Crystal record: Y2OsAgC (P4/mmm)

This crystal was built from Y2RuAgC (P4/mmm) by replacing Ru by Os.

How was it computed?
Structure relaxed by r2SCAN in our DFT code. Relaxed separately: the hybrid HSE06 (our DFT code), PBEsol (our DFT code) and the machine-learned potential MACE-MPA-0.

Computing times, on virtual CPUs of a shared AMD EPYC server
Method | k-points | One run
r2SCAN (our DFT code) | 8×8×10 | 44 s on 1 CPU
r2SCAN (GPAW) | 8×8×10 | not given
PBEsol (our DFT code) | 8×8×10 | 29 s on 1 CPU
rSCAN (Quantum ESPRESSO) | 8×8×10 | not given
MS-PBEl (VASP) | 8×8×10 | not given
HSE06 (our DFT code) | 7×7×8 | 47 s on 4 CPUs
HISS (our DFT code) | 7×7×8 | 46 s on 4 CPUs
MACE-MPA-0 | n/a | under 1 s on 1 CPU
One run is the wall time to compute the 5-atom cell from scratch, at fixed geometry with those k-points, plus any analysis of its bands, orbitals and charges, which differs between methods.

The formation energy's elemental references include diamond-cubic C. HSE06 tends to make a metal's bands too wide and its moments too large, so a GGA is often nearer to measurement. The density of states is a broadened average over interpolated bands, and can be 20% or more from the value at the Fermi level itself.

Where are the atoms?
data_Y2OsAgC
_symmetry_space_group_name_H-M 'P4/mmm'
_symmetry_Int_Tables_number 123
_cell_length_a 4.995
_cell_length_b 4.995
_cell_length_c 3.874
_cell_angle_alpha 90
_cell_angle_beta 90
_cell_angle_gamma 90
loop_
_atom_site_label
_atom_site_fract_x
_atom_site_fract_y
_atom_site_fract_z
C1 0 0 0.5
Y1 0 0.5 0.5
Os1 0 0 0
Ag1 0.5 0.5 0

What does the calculation predict?
Property | r2SCAN | HSE06 | PBEsol | MACE-MPA-0
Formation energy (eV/atom) | −0.474 | −0.459 | −0.382 | −0.413
Volume per atom (Å³) | 19.34 | 19.24 | 18.78 | 19.52
Bulk modulus (GPa) | n/a | 125 | 129 | 114
Density of states at E_F (states/eV per atom) | 0.42 | 0.35 | 0.43 | n/a
Shear modulus (GPa) | n/a | 66 | 64 | 56
Debye temperature from elasticity (K) | n/a | 348 | 341 | 319
Highest phonon at Γ (cm⁻¹) | 791 | 797 | 813 | 707

It has no band gap in r2SCAN, and the states at the Fermi level are mainly Y d and Os d. It has none in HSE06 or HISS either.

What is known of its stability?
At 0 K, r2SCAN finds no imaginary vibration at the zone centre.